Ir4RhAl5 (P4/m)

Ir4RhAl5 was built from Ru4RhAl5 (P4/m; itself made from RuAl by substitution) by replacing Ru by Ir.

How was it computed?
The geometry is from r2SCAN (500 eV cutoff) under symmetry constraints. Values from PBEsol follow a separate relaxation.

Computing times, on virtual CPUs of a shared AMD EPYC server
Method | k-points | One run
r2SCAN | 5×5×10 | 46 s on 1 CPU
PBEsol | 5×5×10 | 24 s on 1 CPU
r2SCAN+SOC | 5×5×10 | 89 s on 1 CPU
HSE06 | 5×5×10 | 85 s on 4 CPUs
One run is the wall time to compute the 10-atom cell from scratch, at fixed geometry with those k-points, plus any analysis of its bands, orbitals and charges, which differs between methods.

The resistivity is only the part that phonons cause in a perfect, ordered crystal, by the Boltzmann equation with harmonic phonons and no thermal expansion. In tests, half of 74 compounds measured 1.1 to 2 times r2SCAN's value, or 1.2 to 2.1 times PBEsol's, in part from their defects. A quarter measured more, carbides often several times as much, and a few about a third less than was computed. Spin-orbit coupling is left out, and can matter with Ir: in tests with Ta, W, Re, Ir and Pt, leaving it out put the resistivity 4 to 36% low. The mean over directions is the inverse of the mean conductivity, and is near a polycrystal's value.

Where are the atoms?
The crystal is tetragonal (P4/m). Its primitive cell in JSON:
{"lattice_angstrom": [[6.6941, 0.0, 0.0], [0.0, 6.6941, 0.0], [0.0, 0.0, 2.9822]], "species": ["Al", "Al", "Al", "Al", "Al", "Ir", "Ir", "Ir", "Ir", "Rh"], "fractional": [[0.0999, 0.7026, 0.0], [0.2974, 0.0999, 0.0], [0.5, 0.5, 0.0], [0.7026, 0.9001, 0.0], [0.9001, 0.2974, 0.0], [0.1994, 0.4014, 0.5], [0.4014, 0.8006, 0.5], [0.5986, 0.1994, 0.5], [0.8006, 0.5986, 0.5], [0.0, 0.0, 0.5]]}

What does the calculation predict?
Method | Formation energy (eV/atom) | Volume per atom (Å³) | Resistivity from phonons at 300 K (mean over directions), in μΩ cm | Bulk modulus (GPa)
r2SCAN | −1.066 | 13.36 | 5.49 | n/a
PBEsol | −0.963 | 13.31 | 5.73 | 240

It has no band gap in r2SCAN, and the states at the Fermi level are mainly Ir d and Rh d. It has none in HSE06 either.

What is known of its stability?
At 0 K, r2SCAN finds no imaginary vibration in a supercell of 160 atoms.